La3YS4 (Cmmm)

The starting structure is a calculated one from the Alexandria database (agm003559650).

How was it computed?
Structure relaxed by r2SCAN in our DFT code. Relaxed separately: PBEsol (our DFT code).

Computing times, on virtual CPUs of a shared AMD EPYC server
Method | k-points | One run
r2SCAN (our DFT code) | 6×6×10 | 82 s on 1 CPU
PBEsol (our DFT code) | 6×6×10 | 54 s on 1 CPU
MS-B86bl (VASP) | 6×6×10 | not given
r2SCAN+SOC (our DFT code) | 6×6×10 | 88 s on 2 CPUs
HSE06 (our DFT code) | 5×5×8 | 62 s on 4 CPUs
One run is the wall time to compute the 8-atom cell from scratch, at fixed geometry with those k-points, plus any analysis of its bands, orbitals and charges, which differs between methods.

The formation energy's elemental references include the S8 molecule. The resistivity is only the part that phonons cause in a perfect, ordered crystal, by the Boltzmann equation with harmonic phonons and no thermal expansion. In tests, half of 74 compounds measured 1.1 to 2 times r2SCAN's value, or 1.2 to 2.1 times PBEsol's, in part from their defects. A quarter measured more, carbides often several times as much, and a few about a third less than was computed. The mean over directions is the inverse of the mean conductivity, and is near a polycrystal's value.

Where are the atoms?
The crystal is orthorhombic (Cmmm). Its primitive cell in POSCAR format:
La3YS4
1.0
4.1208 -5.7995 0
4.1208 5.7995 0
0 0 4.0845
S Y La
4 1 3
Direct
0.2651 0.2651 0.5
0.7349 0.7349 0.5
0.7421 0.2579 0
0.2579 0.7421 0
0.5 0.5 0
0 0 0
0 0.5 0.5
0.5 0 0.5

What does the calculation predict?
Formation energy (eV/atom): r2SCAN gives −2.410, PBEsol gives −2.223
Volume per atom (Å³): r2SCAN gives 24.40, PBEsol gives 23.41
Resistivity from phonons at 300 K (mean over directions), in μΩ cm: r2SCAN gives 23.3, PBEsol gives 17.0
Bulk modulus (GPa): PBEsol gives 93

It has no band gap in r2SCAN. It has none in HSE06 either. PBEsol in the program GPAW has no result, as it didn't converge within the allowed steps.

What has been measured?
A sample of this composition has been made, with a cell that fits Fm-3m (Alekseev et al., 2006).

What is known of its stability?
At 0 K, r2SCAN finds no imaginary vibration in a supercell of 96 atoms.